Crystal record: HoNi10Si2 (P4/nmm)

The starting structure is Materials Project mp-542390.

VASP relaxed the atoms and the lattice in PBE, with PBE PAW potentials (Si, Ni_pv, Ho_3), a 520 eV cutoff, Gaussian smearing of 0.1 eV and 3×3×6 k-points along the computed cell's own vectors. The spins are collinear and spin–orbit coupling is left out, so no moment has an orbital part. An atom's moment is the part within a sphere round it, so the atoms' moments needn't add up to the cell's.

Computing times, on virtual CPUs of a shared server
Method | k-points | Work | Runs | Total CPU time
PBE (VASP) | 3×3×6 | 1 cell of 26 atoms, relaxed | 2 | 87 min
A total includes any relaxation, mostly from another method's geometry, and further runs for band edges, spin states, other properties or references, whose cells and meshes can differ.

The 4f electrons of Ho are frozen in the core, as in Ho³⁺, so no computed moment includes theirs. By Hund's rules the free ion has 10 μB, from spin and orbit together, and a crystal's field can lower that. The PBE formation energy is against the pure elements, each relaxed by the same method, and has no fitted corrections. In a test on known compounds, such values lay typically 0.05 eV per atom from measured enthalpies, and over 0.18 in one case of ten. It doesn't show whether the crystal is stable against other compounds.

The crystal is tetragonal (P4/nmm). Its 26-atom cell in JSON:
{"lattice_angstrom": [[8.1505, 0.0, 0.0], [0.0, 8.1505, 0.0], [0.0, 0.0, 4.6616]], "species": ["Si", "Si", "Si", "Si", "Ni", "Ni", "Ni", "Ni", "Ni", "Ni", "Ni", "Ni", "Ni", "Ni", "Ni", "Ni", "Ni", "Ni", "Ni", "Ni", "Ni", "Ni", "Ni", "Ni", "Ho", "Ho"], "fractional": [[0.25, 0.25, 0.5], [0.75, 0.25, 0.5], [0.25, 0.75, 0.5], [0.75, 0.75, 0.5], [0.25, 0.75, 0.0], [0.25, 0.25, 0.0], [0.75, 0.75, 0.0], [0.75, 0.25, 0.0], [0.8527, 0.0, 0.2388], [0.5, 0.6473, 0.2388], [0.5, 0.3527, 0.2388], [0.1473, 0.0, 0.2388], [0.6473, 0.5, 0.7612], [0.3527, 0.5, 0.7612], [0.0, 0.8527, 0.7612], [0.0, 0.1473, 0.7612], [0.277, 0.0, 0.7289], [0.5, 0.223, 0.7289], [0.5, 0.777, 0.7289], [0.723, 0.0, 0.7289], [0.223, 0.5, 0.2711], [0.777, 0.5, 0.2711], [0.0, 0.277, 0.2711], [0.0, 0.723, 0.2711], [0.5, 0.0, 0.2208], [0.0, 0.5, 0.7792]]}

Spin moments in μB, without the 4f electrons of Ho, in the same order of atoms:
PBE: 0.00 0.00 0.00 0.00 0.00 0.00 0.00 0.00 0.00 0.00 0.00 0.00 0.00 0.00 0.00 0.00 0.00 0.00 0.00 0.00 0.00 0.00 0.00 0.00 0.00 0.00

Net spin moment of the 26-atom cell, without the 4f electrons of Ho: PBE gives 0.01 μB
Formation energy: PBE gives −0.444 eV/atom
Volume: PBE gives 11.91 Å³ per atom

In PBE the state given has no atom with a moment of 0.1 μB or more, and no gap or one of under 0.1 eV. Its spins started with sizes of 1.5 μB on Ni. The crystal was relaxed from a start with parallel spins. No antiparallel start was tried, and one might keep its moments. The relaxation kept the symmetry of the atoms and their starting spins. Any distortions of under 0.02 Å were then averaged out.

The measured lattice constant a is 8.1763 Å (Kockelmann et al., 2002), while PBE gives 8.151 Å. The measured lattice constant c is 4.6574 Å (Kockelmann et al., 2002), while PBE gives 4.662 Å.